Relaxed structures: Ag3SbS2Se2

In Ag3SbS2Se2, a fraction x of the Sb atoms was replaced by Bi. Every composition used one cell of 16 atoms with 2 of these sites, and the atoms and the lattice relaxed.

Ag3SbS2Se2 (P1), relaxed in r2SCAN (VASP):
16
Lattice="-6.5391 -2.9484 0.0396 -3.8907 2.948 -5.3066 2.648 -5.8964 -5.3462" pbc="T T T"
Ag -5.318 -2.968 -9.086
S -0.733 -4.382 -8.713
Sb -2.567 -5.734 -7.98
S -4.401 -4.383 -7.247
Ag -6.355 -5.918 -6.833
Se -1.781 -7.2 -6.076
Se -1.78 -1.303 -6.076
Ag -3.89 -8.619 -5.308
Ag -3.89 -2.722 -5.308
Se 0.538 -4.252 -4.576
Se -6.001 -1.304 -4.537
Ag -1.427 -0.019 -3.779
S -3.382 -4.382 -3.366
Sb -5.215 -5.734 -2.634
S -0.511 -1.435 -1.941
Ag -2.464 -2.969 -1.526

Ag3SbS2Se2 (P1), relaxed in PBEsol (VASP):
16
Lattice="-6.4728 -2.9018 0.0276 -3.8611 2.9023 -5.2587 2.6123 -5.8044 -5.2864" pbc="T T T"
Ag -5.279 -2.909 -9.024
S -0.697 -4.278 -8.626
Sb -2.555 -5.639 -7.902
S -4.412 -4.276 -7.177
Ag -6.302 -5.81 -6.754
Se -1.776 -7.124 -5.981
Se -1.776 -1.319 -5.981
Ag -3.861 -8.519 -5.256
Ag -3.861 -2.715 -5.256
Se 0.527 -4.22 -4.565
Se -5.946 -1.317 -4.538
Ag -1.418 -0.007 -3.765
S -3.309 -4.277 -3.34
Sb -5.167 -5.639 -2.615
S -0.551 -1.374 -1.919
Ag -2.441 -2.908 -1.496

Ag6BiSbS4Se4 (P1), relaxed in PBEsol (VASP):
16
Lattice="-6.5336 -2.9243 -0.0078 -3.9261 2.9249 -5.29 2.6075 -5.8482 -5.2811" pbc="T T T"
Ag -5.332 -2.834 -9.119
S -0.604 -4.25 -8.621
Bi -2.633 -5.673 -7.92
S -4.636 -4.211 -7.218
Ag -6.482 -5.747 -6.761
Se -1.868 -7.254 -5.878
Se -1.936 -1.333 -5.947
Ag -3.905 -8.742 -5.285
Ag -3.932 -2.888 -5.281
Se -5.947 -1.399 -4.703
Se 0.587 -4.269 -4.634
Ag -1.354 0.081 -3.812
S -3.354 -4.309 -3.312
Sb -5.233 -5.717 -2.659
S -0.59 -1.403 -1.99
Ag -2.531 -2.856 -1.474

Ag3BiS2Se2 (P1), relaxed in r2SCAN (VASP):
16
Lattice="-6.6497 -2.9742 -0.005 -3.9933 2.9742 -5.3725 2.6531 -5.9409 -5.3609" pbc="T T T"
Ag -5.395 -2.869 -9.257
S -0.664 -4.323 -8.743
Bi -2.668 -5.789 -8.049
S -4.674 -4.326 -7.36
Ag -6.588 -5.845 -6.848
Se -1.945 -7.356 -5.973
Se -1.943 -1.411 -5.977
Ag -3.995 -8.893 -5.367
Ag -3.994 -2.949 -5.37
Se 0.601 -4.383 -4.755
Se -6.047 -1.413 -4.763
Ag -1.4 0.101 -3.888
S -3.319 -4.327 -3.378
Bi -5.322 -5.793 -2.685
S -0.679 -1.356 -1.991
Ag -2.593 -2.875 -1.479

Ag3BiS2Se2 (P1), relaxed in PBEsol (VASP):
16
Lattice="-6.5586 -2.9448 0.0163 -3.9201 2.9418 -5.296 2.6344 -5.8834 -5.3107" pbc="T T T"
Ag -5.28 -2.84 -9.155
S -0.566 -4.247 -8.653
Bi -2.603 -5.716 -7.951
S -4.644 -4.252 -7.25
Ag -6.486 -5.784 -6.729
Se -1.906 -7.321 -5.865
Se -1.904 -1.436 -5.866
Ag -3.922 -2.949 -5.297
Ag -3.92 2.936 -5.298
Se 0.616 -4.378 -4.739
Se -5.94 -1.438 -4.723
Ag -1.358 0.103 -3.859
S -3.202 -4.249 -3.341
Bi -5.24 -5.717 -2.639
S -0.722 -1.309 -1.955
Ag -2.564 -2.841 -1.434
